Crystal record: Ti2WFe3 (P4/mmm)

Ti2WFe3 was derived from Ti2WMn3 (P4/mmm) by replacing Mn by Fe.

Method
The geometry is from r2SCAN (our DFT code, 500 eV cutoff) under symmetry constraints. Single-point runs followed with PBEsol+SOC (VASP). Values from PBEsol (our DFT code) follow a separate relaxation.

Computing times, on virtual CPUs of a shared AMD EPYC server
Method | k-points | One run
r2SCAN (our DFT code) | 12×12×4 | 92 s on 1 CPU
r2SCAN (VASP) | 12×12×4 | not given
PBEsol (our DFT code) | 12×12×4 | 59 s on 1 CPU
PBEsol+SOC (VASP) | 12×12×4 | not given
r2SCAN (our DFT code, second run) | 12×12×4 | 73 s on 1 CPU
PBEsol+DMFT (w2dynamics) | 14×14×4 | not given
One run is the wall time to compute the 6-atom cell from scratch, at fixed geometry with those k-points, plus any analysis of its bands, orbitals and charges, which differs between methods. DMFT's k-points and times are for primitive cells, which can have fewer atoms, and one run covers its bands and all the iterations of its loop.

r2SCAN tends to overstate a metal's moments. The density of states is a broadened average over interpolated bands, and can be 20% or more from the value at the Fermi level itself. The spins were started parallel, and another order may lie lower.

Structure
data_Ti2WFe3
_symmetry_space_group_name_H-M 'P4/mmm'
_symmetry_Int_Tables_number 123
_cell_length_a 2.983
_cell_length_b 2.983
_cell_length_c 9.082
_cell_angle_alpha 90
_cell_angle_beta 90
_cell_angle_gamma 90
loop_
_atom_site_label
_atom_site_fract_x
_atom_site_fract_y
_atom_site_fract_z
Ti1 0 0 0.3354
Fe1 0.5 0.5 0.5
Fe2 0.5 0.5 0.1659
W1 0 0 0

Properties
Formation energy (eV/atom): PBEsol gives −0.255
Spin moment per atom (μB): PBEsol gives 0.26, PBEsol+SOC gives 0.30
Volume per atom (Å³): PBEsol gives 12.62
Bulk modulus (GPa): PBEsol gives 216
Density of states at E_F (states/eV per atom): PBEsol gives 0.65, PBEsol+SOC gives 0.73
Shear modulus (GPa): PBEsol gives 86

The hybrid HSE06 in our DFT code has no result, as its electronic state failed the program's own checks. The hybrid HSEsol in our DFT code has no result, as its electronic state failed the program's own checks. Dynamical mean-field theory (PBEsol+DMFT in w2dynamics; U = 6.6 eV and J = 0.82 eV on Fe d; U = 3.7 eV and J = 0.57 eV on Ti d) describes the paramagnet at 600 K. Such results depend on U and J. The paramagnet is a metal whose quasiparticles are damped, so its mass enhancement is rough. It has a mass enhancement of 2.0 and unscreened d moments of up to 0.8 μB.

Stability
At 0 K, PBEsol finds no imaginary vibration at the zone centre.